Sr4AsSbBr2 (P2/m)

This crystal was built from Pb4AsSbBr2 (P2/m) by replacing Pb by Sr.

r2SCAN: meta-GGA DFT, gave the structure
HSE06: hybrid DFT, relaxed for itself
PBEsol: plane-wave DFT, relaxed for itself

Computing times, on virtual CPUs of a shared Intel Xeon server
Method | k-points | One run
r2SCAN | 4×6×4 | 3.4 min on 1 CPU
PBEsol | 4×6×4 | 2.2 min on 1 CPU
HSE06 | 2×4×2 | 3.2 min on 1 CPU
One run is the wall time to compute the 8-atom cell from scratch, at fixed geometry with those k-points, plus any analysis of its bands, orbitals and charges, which differs between methods. Semilocal runs correct the energies, forces and stresses of HSE06 for a coarse k-mesh, and a single run's time leaves them out.

Spin-orbit coupling is left out of the properties listed below, though the crystal holds Sb. The formation energy's elemental references include the Br2 molecule. The HSE06 k-mesh is coarse, which can put its gap about 0.1 eV off.

Band gap (eV): r2SCAN gives 1.39, HSE06 gives 1.67, PBEsol gives 0.93
Formation energy (eV/atom): r2SCAN gives −1.817, HSE06 gives −1.692, PBEsol gives −1.574
Volume per atom (Å³): r2SCAN gives 35.17, HSE06 gives 35.44, PBEsol gives 33.68
Bulk modulus (GPa): PBEsol gives 27
Harmonic-mean electron mass (m_e): r2SCAN gives 0.347, HSE06 gives 0.269
Harmonic-mean hole mass (m_e): r2SCAN gives 0.60, HSE06 gives 0.57, PBEsol gives 0.46

In r2SCAN the gap is direct; the valence edge is mainly Sb p.

At 0 K, r2SCAN finds no imaginary vibration at the zone centre.

{"space_group": "P2/m (No. 10)", "abc_angstrom": [7.902, 4.672, 8.114], "angles": [90, 110.07, 90], "sites": [["As", "1f", 0, 0.5, 0.5], ["Br", "1e", 0.5, 0.5, 0], ["Br", "1g", 0.5, 0, 0.5], ["Sb", "1a", 0, 0, 0], ["Sr", "2m", 0.2171, 0, 0.7303], ["Sr", "2n", 0.2208, 0.5, 0.2511]]}